Magnetic moments of Sm3V2Se6S2 (R-3c)

The starting structure is that of Eu3As2S8 (R-3c), with Eu replaced by Sm, As replaced by V, and the S on one of its sites replaced by Se.

Method
VASP relaxed the atoms and the lattice in PBE, with PBE PAW potentials (S, V_pv, Se, Sm_3), a 520 eV cutoff, Gaussian smearing of 0.05 eV and 3×3×3 k-points along the computed cell's own vectors. The spins are collinear and spin–orbit coupling is left out, so no moment has an orbital part. An atom's moment is the part within a sphere round it, so the atoms' moments needn't add up to the cell's. In a test, such moments on V to Ni lay typically 0.2 to 0.4 μB from measured ordered moments. In a test, a search of spin orders like the one below ended with antiparallel spins for three in four known antiferromagnets, and with parallel ones for seven in eight ferromagnets.

Computing times, on virtual CPUs of a shared server
Method | k-points | Work | Runs | Total CPU time
PBE (VASP) | 3×3×3 | 1 cell of 26 atoms, relaxed | 5 | 3 h
A total includes any relaxation, mostly from another method's geometry, and further runs for band edges, spin states, other properties or references, whose cells and meshes can differ.

The 4f electrons of Sm are frozen in the core, as in Sm³⁺, so no computed moment includes theirs. By Hund's rules the free ion has 0.71 μB, from spin and orbit together, and a crystal's field can lower that. The PBE formation energy is against the pure elements, each relaxed by the same method. It includes the fitted corrections of Wang et al. (2021) that the Materials Project uses: −0.503 eV for each S and −0.472 eV for each Se. In a test on known compounds, such values lay typically 0.05 eV per atom from measured enthalpies, and over 0.18 in one case of ten. It doesn't show whether the crystal is stable against other compounds.

Results
Net spin moment of the 26-atom cell, without the 4f electrons of Sm: PBE gives 6.00 μB
Formation energy: PBE gives −1.572 eV/atom
Volume: PBE gives 24.62 Å³ per atom

In PBE the state given has parallel spins, and no gap or one of under 0.1 eV. Its spins started with sizes of 3 μB on V. The crystal was first relaxed from a start with parallel spins, and two other patterns of signs were then tried at that geometry. The first state is the one given. The nearest other had antiparallel spins that cancel, and lay 38 meV per atom of V above it. An order that wasn't tried may lie lower. The relaxation kept the symmetry of the atoms and their starting spins. Any distortions of under 0.02 Å were then averaged out.

Structure
The crystal is trigonal (R-3c). Its 26-atom cell in JSON:
{"lattice_angstrom": [[4.4572, 2.5734, 9.3], [-4.4572, 2.5734, 9.3], [0.0, -5.1467, 9.3]], "species": ["S", "S", "S", "S", "V", "V", "V", "V", "Se", "Se", "Se", "Se", "Se", "Se", "Se", "Se", "Se", "Se", "Se", "Se", "Sm", "Sm", "Sm", "Sm", "Sm", "Sm"], "fractional": [[0.0804, 0.0804, 0.0804], [0.5804, 0.5804, 0.5804], [0.9196, 0.9196, 0.9196], [0.4196, 0.4196, 0.4196], [0.6611, 0.6611, 0.6611], [0.8389, 0.8389, 0.8389], [0.1611, 0.1611, 0.1611], [0.3389, 0.3389, 0.3389], [0.5707, 0.2783, 0.0768], [0.5768, 0.7783, 0.0707], [0.4232, 0.2217, 0.9293], [0.9232, 0.4293, 0.7217], [0.9293, 0.4232, 0.2217], [0.7783, 0.0707, 0.5768], [0.4293, 0.7217, 0.9232], [0.7217, 0.9232, 0.4293], [0.0707, 0.5768, 0.7783], [0.2783, 0.0768, 0.5707], [0.2217, 0.9293, 0.4232], [0.0768, 0.5707, 0.2783], [0.9189, 0.25, 0.5811], [0.4189, 0.0811, 0.75], [0.0811, 0.75, 0.4189], [0.25, 0.5811, 0.9189], [0.5811, 0.9189, 0.25], [0.75, 0.4189, 0.0811]]}

Spin moments in μB, without the 4f electrons of Sm, in the same order of atoms:
PBE: −0.01 −0.01 −0.01 −0.01 1.34 1.34 1.34 1.34 −0.03 −0.03 −0.03 −0.03 −0.03 −0.03 −0.03 −0.03 −0.03 −0.03 −0.03 −0.03 0.03 0.03 0.03 0.03 0.03 0.03